Na2K2H3Cl (I4/mmm)

This crystal was modelled from LiAgCl2 (P4/mmm; itself made from AgCl by substitution) by replacing Ag by K, then replacing Li by Na, then replacing 75% of the Cl by H in an ordered pattern.

How was it computed?
We optimised the atoms and lattice with plane-wave PBEsol in GPAW, keeping the symmetry. For comparison we relaxed it with the machine-learned potential MACE-MPA-0 and RPBE (VASP).

Computing times, on virtual CPUs of a shared server
Method | k-points | One run
PBEsol (GPAW) | 5×5×5 | 1.7 min on 2 CPUs
RPBE (VASP) | 5×5×5 | not given
MACE-MPA-0 | n/a | under 1 s on 1 CPU
One run is the wall time to compute the 8-atom cell from scratch, at fixed geometry with those k-points, plus any analysis of its bands, orbitals and charges, which differs between methods.

A machine-learned potential finds that this structure, once disturbed, distorts and gains at least 30 meV per atom. In PBEsol, the conduction edge lies off the points of symmetry and was only roughly located, which at times puts the electron mass 10% or more off.

Where are the atoms?
The crystal is tetragonal (I4/mmm). Its primitive cell in POSCAR format:
Na2K2H3Cl
1.0
-4.0633 4.0633 0
-4.0633 -4.0633 0
4.0633 0 5.231
Na H Cl K
2 3 1 2
Direct
0.231 0.731 0.4621
0.769 0.269 0.5379
0.25 0.25 0.5
0.75 0.75 0.5
0 0.5 0
0.5 0 0
0 0 0
0.5 0.5 0

K has 2 Cl at 2.87 and 4 H at 2.62 to 2.87 Å; Na has 1 Cl at 2.81 and 5 H at 2.42 to 2.88 Å.

What does the calculation predict?
Property | Method and value
Band gap (eV) | PBEsol gives 2.51, RPBE gives 2.78
Formation energy (eV/atom) | PBEsol gives −0.558, MACE-MPA-0 gives −0.597, RPBE gives −0.483
Volume per atom (Å³) | PBEsol gives 21.59, MACE-MPA-0 gives 22.60, RPBE gives 24.52
Harmonic-mean electron mass (m_e) | PBEsol gives 0.557, RPBE gives 0.598
Harmonic-mean hole mass (m_e) | PBEsol gives 1.11, RPBE gives 1.35

In PBEsol the gap is indirect; the valence edge is mainly H s; the conduction edge is mainly Na s.

What is known of its stability?
At 0 K, PBEsol finds it unstable, with imaginary vibration at the zone centre (down to 249i cm⁻¹).